Relaxed structures: SrSiO3

In SrSiO3, one O atom in 18 (site 4 of 5) was replaced by H or S. All runs used one cell of 30 atoms, in which the atoms and the lattice relaxed.

H substituting for O (site 4 of 5) in SrSiO3 (C2/c), 1 in 18, relaxed in r2SCAN:
30
Lattice="6.1501 -3.5577 0.0012 6.1827 3.6139 0.0006 -4.0006 -0.0189 10.2589" pbc="T T T"
O 5.156 3.128 1.118
O 2.975 -0.668 1.164
H 7.455 -0.719 1.442
O 5.212 -0.939 2.492
O 6.528 1.347 2.458
Si 5.194 2.379 2.527
Si 3.644 -0.302 2.568
O 3.87 1.358 2.552
Si 6.723 -0.284 2.689
O 5.236 3.105 3.944
O 3.056 -0.677 4.002
O 7.25 -0.562 4.162
Sr 5.199 -1.871 5.149
Sr 1.064 -1.754 5.172
Sr 3.11 1.881 5.158
O 5.278 0.729 6.222
O 3.15 -3.099 6.287
O 0.976 0.657 6.274
O 4.487 -1.324 7.641
Si 4.683 0.338 7.65
Si 3.161 -2.341 7.692
O 1.818 -1.348 7.689
Si 1.605 0.314 7.702
O 3.137 0.981 7.683
O 3.19 -3.056 9.122
O 0.959 0.682 9.116
O 5.337 0.692 9.068
Sr 1.01 -1.865 10.193
Sr -0.874 1.776 10.186
Sr 3.225 1.946 10.176

H substituting for O (site 4 of 5) in SrSiO3 (C2/c), 1 in 18, relaxed in PBEsol:
30
Lattice="6.1589 -3.5635 0.0034 6.1901 3.6172 0.0016 -4.0031 -0.02 10.1638" pbc="T T T"
O 2.969 -0.664 1.125
O 5.153 3.138 1.081
H 7.47 -0.729 1.409
O 6.536 1.356 2.413
O 5.207 -0.948 2.451
Si 3.633 -0.3 2.542
O 3.851 1.371 2.522
Si 5.19 2.39 2.5
Si 6.718 -0.28 2.65
O 5.245 3.106 3.93
O 3.056 -0.679 3.987
O 7.28 -0.576 4.11
Sr 5.212 -1.881 5.104
Sr 1.069 -1.758 5.128
Sr 3.118 1.883 5.119
O 3.159 -3.112 6.215
O 0.971 0.664 6.214
O 5.303 0.727 6.151
Si 3.17 -2.352 7.627
O 1.813 -1.36 7.618
O 4.512 -1.339 7.572
Si 1.613 0.313 7.643
Si 4.702 0.335 7.584
O 3.151 0.993 7.61
O 5.317 0.667 9.038
O 3.198 -3.025 9.09
O 1.017 0.656 9.1
Sr 0.984 -1.885 10.094
Sr -0.839 1.758 10.073
Sr 3.23 1.979 10.075

S substituting for O (site 4 of 5) in SrSiO3 (C2/c), 1 in 18, relaxed in r2SCAN:
30
Lattice="6.4189 -3.698 -0.1256 6.3206 3.5285 -0.0526 -4.2805 0.1586 10.2545" pbc="T T T"
Sr 5.176 -1.986 -0.074
Sr 7.467 1.862 -0.082
S 7.723 -0.902 0.995
O 5.3 3.005 1.022
O 3.151 -0.716 1.081
Si 3.675 -0.306 2.541
O 3.928 1.341 2.51
Si 5.237 2.364 2.488
O 5.224 -0.95 2.633
O 6.566 1.345 2.58
Si 6.751 -0.302 2.682
O 2.945 -0.632 3.917
O 5.198 3.183 3.853
O 7.381 -0.645 4.1
Sr 3.047 1.932 5.025
Sr 5.334 -1.942 5.068
Sr 1.025 -1.717 5.113
O 3.19 -3.084 6.123
O 5.287 0.75 6.054
O 0.913 0.666 6.27
Si 3.222 -2.357 7.541
O 4.536 -1.314 7.495
Si 4.721 0.357 7.49
O 1.884 -1.36 7.625
Si 1.646 0.296 7.638
O 3.167 0.969 7.579
O 3.339 -3.141 8.913
O 5.444 0.703 8.864
O 1.034 0.655 9.067
Sr -0.856 1.768 9.996

S substituting for O (site 4 of 5) in SrSiO3 (C2/c), 1 in 18, relaxed in PBEsol:
30
Lattice="6.3992 -3.6853 -0.1252 6.3031 3.5196 -0.0532 -4.2689 0.1561 10.2073" pbc="T T T"
Sr 5.145 -1.966 -0.064
Sr 7.435 1.857 -0.078
S 7.687 -0.896 0.956
O 5.288 3.009 1.001
O 3.132 -0.719 1.062
Si 3.652 -0.304 2.53
O 3.897 1.351 2.49
Si 5.22 2.369 2.476
O 5.205 -0.96 2.622
O 6.561 1.352 2.567
Si 6.739 -0.305 2.663
O 2.925 -0.622 3.918
O 5.178 3.181 3.853
O 7.372 -0.651 4.088
Sr 5.324 -1.935 5.044
Sr 3.046 1.922 5.005
Sr 1.026 -1.716 5.091
O 5.282 0.758 6.013
O 3.182 -3.08 6.074
O 0.905 0.658 6.223
Si 3.219 -2.361 7.506
O 4.542 -1.318 7.453
Si 4.716 0.361 7.457
O 3.157 0.982 7.544
O 1.867 -1.37 7.598
Si 1.634 0.294 7.603
O 5.431 0.697 8.846
O -3.046 0.541 9.01
O 1.022 0.656 9.04
Sr -0.857 1.763 9.953
